Relaxed structures: Sr2GeO2Te2

Hydrostatic pressure was applied to Sr2GeO2Te2. The atoms and the lattice relaxed at each pressure.

Sr2GeO2Te2 (C2/m), unstable to distortion according to a learned potential, relaxed in HSE06 (VASP):
{"group": "C2/m", "cell": {"a": 11.918, "b": 4.098, "c": 7.738, "beta": 120.87}, "sites": [["Ge", "2a", 0, 0, 0], ["O", "4i", 0.169, 0, 0.069], ["Sr", "4i", 0.1997, 0, 0.7633], ["Te", "4i", 0.0498, 0.5, 0.2973]]}

Sr2GeO2Te2 (C2/m), at 1.5 GPa, relaxed in HSE06 (VASP):
{"group": "C2/m", "cell": {"a": 11.869, "b": 4.058, "c": 7.641, "beta": 121.3}, "sites": [["Ge", "2a", 0, 0, 0], ["O", "4i", 0.1696, 0, 0.0695], ["Sr", "4i", 0.1978, 0, 0.7594], ["Te", "4i", 0.0518, 0.5, 0.3009]]}

Sr2GeO2Te2 (C2/m), at 1.5 GPa, relaxed in PBEsol (VASP):
{"group": "C2/m", "cell": {"a": 11.827, "b": 4.021, "c": 7.559, "beta": 121.36}, "sites": [["Ge", "2a", 0, 0, 0], ["O", "4i", 0.1728, 0, 0.0707], ["Sr", "4i", 0.1969, 0, 0.758], ["Te", "4i", 0.0529, 0.5, 0.3046]]}

Sr2GeO2Te2 (C2/m), at 1.5 GPa, relaxed in r2SCAN (VASP):
{"group": "C2/m", "cell": {"a": 11.904, "b": 4.07, "c": 7.66, "beta": 121.46}, "sites": [["Ge", "2a", 0, 0, 0], ["O", "4i", 0.1712, 0, 0.0701], ["Sr", "4i", 0.1974, 0, 0.7596], ["Te", "4i", 0.0526, 0.5, 0.3018]]}

Sr2GeO2Te2 (C2/m), at 3 GPa, relaxed in HSE06 (VASP):
{"group": "C2/m", "cell": {"a": 11.817, "b": 4.024, "c": 7.563, "beta": 121.61}, "sites": [["Ge", "2a", 0, 0, 0], ["O", "4i", 0.1703, 0, 0.0699], ["Sr", "4i", 0.1962, 0, 0.7566], ["Te", "4i", 0.0533, 0.5, 0.3034]]}

Sr2GeO2Te2 (C2/m), at 3 GPa, relaxed in PBEsol (VASP):
{"group": "C2/m", "cell": {"a": 11.766, "b": 3.99, "c": 7.492, "beta": 121.67}, "sites": [["Ge", "2a", 0, 0, 0], ["O", "4i", 0.1735, 0, 0.0712], ["Sr", "4i", 0.1952, 0, 0.7554], ["Te", "4i", 0.0545, 0.5, 0.3068]]}

Sr2GeO2Te2 (C2/m), at 3 GPa, relaxed in r2SCAN (VASP):
{"group": "C2/m", "cell": {"a": 11.849, "b": 4.038, "c": 7.585, "beta": 121.77}, "sites": [["Ge", "2a", 0, 0, 0], ["O", "4i", 0.1719, 0, 0.0706], ["Sr", "4i", 0.1958, 0, 0.7569], ["Te", "4i", 0.0541, 0.5, 0.3041]]}

Sr2GeO2Te2 (C2/m), at 6 GPa, relaxed in HSE06 (VASP):
{"group": "C2/m", "cell": {"a": 11.71, "b": 3.97, "c": 7.45, "beta": 122.08}, "sites": [["Ge", "2a", 0, 0, 0], ["O", "4i", 0.1717, 0, 0.0708], ["Sr", "4i", 0.1936, 0, 0.7528], ["Te", "4i", 0.0558, 0.5, 0.3068]]}

Sr2GeO2Te2 (C2/m), at 6 GPa, relaxed in PBEsol (VASP):
{"group": "C2/m", "cell": {"a": 11.65, "b": 3.939, "c": 7.389, "beta": 122.16}, "sites": [["Ge", "2a", 0, 0, 0], ["O", "4i", 0.175, 0, 0.0722], ["Sr", "4i", 0.1924, 0, 0.7517], ["Te", "4i", 0.0571, 0.5, 0.31]]}

Sr2GeO2Te2 (C2/m), at 6 GPa, relaxed in r2SCAN (VASP):
{"group": "C2/m", "cell": {"a": 11.742, "b": 3.982, "c": 7.471, "beta": 122.21}, "sites": [["Ge", "2a", 0, 0, 0], ["O", "4i", 0.1732, 0, 0.0715], ["Sr", "4i", 0.1931, 0, 0.7529], ["Te", "4i", 0.0564, 0.5, 0.3073]]}
